Relaxed structures: Sr4BiTe3

One point defect at a time was put into Sr4BiTe3: Bi-on-Sr antisite (next to 6 Te); Te-on-Sr antisite (next to 2 Bi and 4 Te). The perfect cell has 32 atoms. Its lattice was held, and the atoms relaxed.

Sr4BiTe3 (Pm-3m), relaxed in r2SCAN:
{"group": "Pm-3m", "cell": {"a": 6.738}, "sites": [["Bi", "1b", 0.5, 0.5, 0.5], ["Sr", "1a", 0, 0, 0], ["Sr", "3c", 0, 0.5, 0.5], ["Te", "3d", 0, 0, 0.5]]}

Sr4BiTe3 (Pm-3m), relaxed in PBEsol:
{"group": "Pm-3m", "cell": {"a": 6.635}, "sites": [["Bi", "1b", 0.5, 0.5, 0.5], ["Sr", "1a", 0, 0, 0], ["Sr", "3c", 0, 0.5, 0.5], ["Te", "3d", 0, 0, 0.5]]}

Sr4BiTe3 (Pm-3m), relaxed in r2SCAN+SOC:
{"group": "Pm-3m", "cell": {"a": 6.736}, "sites": [["Bi", "1b", 0.5, 0.5, 0.5], ["Sr", "1a", 0, 0, 0], ["Sr", "3c", 0, 0.5, 0.5], ["Te", "3d", 0, 0, 0.5]]}

A neutral Bi-on-Sr antisite (next to 6 Te) in Sr4BiTe3 (Pm-3m), 32-atom cell, relaxed in r2SCAN:
{"group": "Im-3m", "cell": {"a": 13.475}, "sites": [["Bi", "2a", 0, 0, 0], ["Bi", "8c", 0.25, 0.25, 0.25], ["Sr", "6b", 0, 0, 0.5], ["Sr", "24h", 0, 0.2502, 0.2502], ["Te", "12d", 0, 0.25, 0.5], ["Te", "12e", 0, 0, 0.2396]]}

A neutral Bi-on-Sr antisite (next to 6 Te) in Sr4BiTe3 (Pm-3m), 32-atom cell, relaxed in PBEsol:
{"group": "Im-3m", "cell": {"a": 13.271}, "sites": [["Bi", "2a", 0, 0, 0], ["Bi", "8c", 0.25, 0.25, 0.25], ["Sr", "6b", 0, 0, 0.5], ["Sr", "24h", 0, 0.2503, 0.2503], ["Te", "12d", 0, 0.25, 0.5], ["Te", "12e", 0, 0, 0.2401]]}

A neutral Bi-on-Sr antisite (next to 6 Te) in Sr4BiTe3 (Pm-3m), 32-atom cell, relaxed in r2SCAN+SOC:
{"group": "Im-3m", "cell": {"a": 13.471}, "sites": [["Bi", "2a", 0, 0, 0], ["Bi", "8c", 0.25, 0.25, 0.25], ["Sr", "6b", 0, 0, 0.5], ["Sr", "24h", 0, 0.2503, 0.2503], ["Te", "12d", 0, 0.25, 0.5], ["Te", "12e", 0, 0, 0.2408]]}

A neutral Te-on-Sr antisite (next to 2 Bi and 4 Te) in Sr4BiTe3 (Pm-3m), 32-atom cell, relaxed in r2SCAN:
{"group": "I4/mmm", "cell": {"a": 13.475, "c": 13.475}, "sites": [["Bi", "4d", 0, 0.5, 0.25], ["Bi", "4e", 0, 0, 0.2387], ["Sr", "2b", 0, 0, 0.5], ["Sr", "4c", 0, 0.5, 0], ["Sr", "8h", 0.2492, 0.2492, 0.5], ["Sr", "16n", 0, 0.2513, 0.2507], ["Te", "2a", 0, 0, 0], ["Te", "8f", 0.25, 0.25, 0.25], ["Te", "8i", 0, 0.2315, 0], ["Te", "8j", 0, 0.2496, 0.5]]}

A neutral Te-on-Sr antisite (next to 2 Bi and 4 Te) in Sr4BiTe3 (Pm-3m), 32-atom cell, relaxed in PBEsol:
{"group": "I4/mmm", "cell": {"a": 13.271, "c": 13.271}, "sites": [["Bi", "4d", 0, 0.5, 0.25], ["Bi", "4e", 0, 0, 0.2388], ["Sr", "2b", 0, 0, 0.5], ["Sr", "4c", 0, 0.5, 0], ["Sr", "8h", 0.2491, 0.2491, 0.5], ["Sr", "16n", 0, 0.2512, 0.2508], ["Te", "2a", 0, 0, 0], ["Te", "8f", 0.25, 0.25, 0.25], ["Te", "8i", 0, 0.2316, 0], ["Te", "8j", 0, 0.2498, 0.5]]}

A neutral Te-on-Sr antisite (next to 2 Bi and 4 Te) in Sr4BiTe3 (Pm-3m), 32-atom cell, relaxed in r2SCAN+SOC:
{"group": "I4/mmm", "cell": {"a": 13.471, "c": 13.471}, "sites": [["Bi", "4d", 0, 0.5, 0.25], ["Bi", "4e", 0, 0, 0.2419], ["Sr", "2b", 0, 0, 0.5], ["Sr", "4c", 0, 0.5, 0], ["Sr", "8h", 0.2492, 0.2492, 0.5], ["Sr", "16n", 0, 0.2513, 0.2507], ["Te", "2a", 0, 0, 0], ["Te", "8f", 0.25, 0.25, 0.25], ["Te", "8i", 0, 0.2332, 0], ["Te", "8j", 0, 0.2498, 0.5]]}
